Crystal record: CsRbLi4I6 (C2/m)

This crystal was built from CsLi2I3 (Immm; itself made from CsLi2Br3 by substitution) by replacing 50% of the Cs by Rb in an ordered pattern.

How was it computed?
The geometry is from PBE (VASP, 520 eV cutoff) under symmetry constraints. Single-point runs followed with the hybrid HSE06@PBE (GPAW). Values from the machine-learned potential MACE-MPA-0 follow a separate relaxation.

Computing times, on virtual CPUs of a shared server
Method | k-points | One run
PBE (VASP) | 3×3×3 | not given
r2SCAN (GPAW) | 3×3×3 | 2.7 min on 2 CPUs
HSE06@PBE (GPAW) | 2×2×2 | 80 s on 4 CPUs
MACE-MPA-0 | n/a | under 1 s on 1 CPU
One run is the wall time to compute the 12-atom cell from scratch, at fixed geometry with those k-points, plus any analysis of its bands, orbitals and charges, which differs between methods.

A machine-learned potential finds that this structure, once disturbed, distorts and gains at least 10 meV per atom. Spin-orbit coupling is left out of the properties listed below, though the crystal holds I. The formation energy's elemental references include the I2 molecule.

Where are the atoms?
The crystal is monoclinic, C2/m (No. 12), with a = 7.920 Å, b = 14.733 Å, c = 7.918 Å, β = 104.2°. Its sites are Li 4h (0, 0.1906, 1/2), 4g (0, 0.3085, 0); I 8j (0.256, 0.2088, 0.251), 2c (0, 0, 1/2), 2b (0, 1/2, 0); Rb 2d (0, 1/2, 1/2); Cs 2a (0, 0, 0).

What is known of its stability?
At 0 K, PBE finds it unstable, with imaginary vibration at the zone centre (down to 81i cm⁻¹).

What does the calculation predict?
Property | Method and value
Band gap (eV) | PBE gives 3.62, HSE06@PBE gives 4.46
Formation energy (eV/atom) | PBE gives −1.413, MACE-MPA-0 gives −1.437
Volume per atom (Å³) | PBE gives 37.32, MACE-MPA-0 gives 37.63
Harmonic-mean electron mass (m_e) | PBE gives 0.321
Harmonic-mean hole mass (m_e) | PBE gives 0.77
Long-wavelength refractive index | PBE gives 1.82

In PBE the gap is direct in this ordered cell; the valence edge is mainly I p.